Relaxed structures: AsTaTe4

In AsTaTe4 at 0.5 GPa, every Ta atom was replaced by V or Nb. Each began in the structure of AsTaTe4, and the atoms and the lattice relaxed at 0.5 GPa within its symmetry.

AsTaTe4 (Cmmm), at 0.5 GPa, relaxed in PBE (VASP):
{"group": "Cmmm", "cell": {"a": 9.637, "b": 9.765, "c": 3.968}, "sites": [["As", "2a", 0, 0, 0], ["Ta", "2c", 0, 0.5, 0.5], ["Te", "4h", 0.2121, 0, 0.5], ["Te", "4i", 0, 0.3012, 0]]}

AsVTe4 (Cmmm), at 0.5 GPa, spin-polarized, relaxed in PBE (VASP):
{"group": "Cmmm", "cell": {"a": 9.168, "b": 9.183, "c": 4.224}, "sites": [["As", "2a", 0, 0, 0], ["Te", "4g", 0.1833, 0.5, 0], ["Te", "4j", 0, 0.2104, 0.5], ["V", "2c", 0, 0.5, 0.5]]}

AsNbTe4 (Cmmm), at 0.5 GPa, relaxed in PBE (VASP):
{"group": "Cmmm", "cell": {"a": 9.67, "b": 9.766, "c": 3.933}, "sites": [["As", "2a", 0, 0, 0], ["Nb", "2c", 0, 0.5, 0.5], ["Te", "4h", 0.2126, 0, 0.5], ["Te", "4i", 0, 0.2991, 0]]}
